Relaxed structures: TaNbO5

In TaNbO5, every Nb atom was replaced by V or Sb. Each began in the structure of TaNbO5, and the atoms and the lattice relaxed within its symmetry.

TaVO5 (Cmcm), unstable to distortion according to a learned potential, relaxed in PBE (GPAW):
{"group": "Cmcm", "cell": {"a": 7.08, "b": 9.067, "c": 7.156}, "sites": [["O", "4a", 0, 0, 0], ["O", "4b", 0, 0.5, 0], ["O", "4c", 0, 0.2055, 0.75], ["O", "8g", 0.2223, 0.0885, 0.25], ["Ta", "4c", 0, 0.4106, 0.75], ["V", "4c", 0, 0.0027, 0.75]]}

TaVO5 (Cmcm), held on the lattice of TaNbO5, relaxed in PBE (GPAW):
{"group": "Cmcm", "cell": {"a": 7.445, "b": 9.613, "c": 7.458}, "sites": [["O", "4a", 0, 0, 0], ["O", "4b", 0, 0.5, 0], ["O", "4c", 0, 0.2285, 0.75], ["O", "8g", 0.2356, 0.0307, 0.25], ["Ta", "4c", 0, 0.4289, 0.75], ["V", "4c", 0, 0.0333, 0.75]]}
